Relaxed structures: Ti6CN5

The amount of V in Ti6CN5 was varied, by putting it in place of one Ti atom (site 1 of 4) in cells of 24 and 12 atoms. In each cell the atoms and the lattice relaxed.

Ti6CN5 (P2/m), relaxed in r2SCAN (VASP):
{"group": "P2/m", "cell": {"a": 5.213, "b": 3.009, "c": 7.365, "beta": 90.03}, "sites": [["C", "1h", 0.5, 0.5, 0.5], ["N", "1c", 0, 0, 0.5], ["N", "2m", 0.3324, 0, 0.1652], ["N", "2n", 0.1655, 0.5, 0.8358], ["Ti", "1a", 0, 0, 0], ["Ti", "1e", 0.5, 0.5, 0], ["Ti", "2m", 0.3351, 0, 0.6655], ["Ti", "2n", 0.1698, 0.5, 0.3343]]}

V substituting for Ti (site 1 of 4) in Ti6CN5 (P2/m), 8.33% V, relaxed in r2SCAN (VASP):
24
Lattice="0 -5.9946 0 5.2051 -2.9973 -0.0009 -0.0013 2.9973 7.3454" pbc="T T T"
Ti 0.018 -5.995 0.022
Ti 2.596 -4.504 0.02
Ti 2.596 -1.491 0.02
N 3.478 -5.995 1.215
N 0.864 -4.501 1.214
N 3.474 -2.997 1.216
N 0.864 -1.493 1.214
Ti 1.733 -2.997 2.441
V 1.806 -5.995 2.503
Ti 4.314 -4.501 2.45
Ti 4.314 -1.493 2.45
N 5.203 -5.995 3.668
C 2.598 -4.505 3.663
C 2.598 -1.489 3.663
N 0.008 0 3.661
Ti 0.884 -4.507 4.871
Ti 3.431 -2.997 4.866
Ti 0.884 -1.488 4.871
Ti 3.462 0 4.893
N 4.343 -4.493 6.138
N 1.725 -2.997 6.132
N 4.343 -1.501 6.138
N 1.723 0 6.134
Ti 5.189 -2.997 7.329

V substituting for Ti (site 1 of 4) in Ti6CN5 (P2/m), 8.33% V, relaxed in PBEsol (Quantum ESPRESSO):
24
Lattice="0 -5.9446 0 5.1591 -2.9723 -0.0001 -0.0002 2.9723 7.2848" pbc="T T T"
Ti 0.015 -5.945 0.018
Ti 2.574 -4.465 0.017
Ti 2.574 -1.479 0.017
N 3.441 -5.945 1.212
N 0.859 -4.466 1.209
N 3.443 -2.972 1.208
N 0.859 -1.478 1.209
Ti 4.285 -4.462 2.428
Ti 1.716 -2.972 2.417
Ti 4.285 -1.482 2.428
V 1.779 -5.945 2.47
N 5.158 -5.945 3.638
C 2.574 -4.471 3.631
C 2.574 -1.474 3.631
N 0.013 0 3.627
Ti 0.87 -4.467 4.838
Ti 3.408 -2.972 4.833
Ti 0.87 -1.478 4.838
Ti 3.435 0 4.857
N 4.304 -4.455 6.085
N 1.713 -2.972 6.078
N 4.304 -1.489 6.085
N 1.71 0 6.082
Ti 5.146 -2.972 7.275

V substituting for Ti (site 1 of 4) in Ti6CN5 (P2/m), 16.7% V, relaxed in r2SCAN (VASP):
12
Lattice="0 -2.989 0 -5.1957 0 0.0065 0.0091 0 -7.3148" pbc="T T T"
Ti -2.603 -1.494 -7.268
Ti -5.179 0 -7.304
N -4.324 -1.494 -6.093
N -1.714 0 -6.098
Ti -0.884 -1.494 -4.875
V -3.405 0 -4.838
C -2.603 -1.494 -3.677
N -5.186 0 -3.665
Ti -4.311 -1.494 -2.48
Ti -1.764 0 -2.456
N -0.859 -1.494 -1.202
N -3.475 0 -1.202

V substituting for Ti (site 1 of 4) in Ti6CN5 (P2/m), 16.7% V, relaxed in PBEsol (Quantum ESPRESSO):
12
Lattice="0 -2.964 0 -5.149 0 0.0049 0.0069 0 -7.2563" pbc="T T T"
Ti -2.58 -1.482 -7.218
Ti -5.135 0 -7.244
N -4.283 -1.482 -6.038
N -1.706 0 -6.044
Ti -0.867 -1.482 -4.839
V -3.386 0 -4.811
C -2.584 -1.482 -3.653
N -5.136 0 -3.64
Ti -4.279 -1.482 -2.45
Ti -1.743 0 -2.433
N -0.853 -1.482 -1.195
N -3.442 0 -1.196
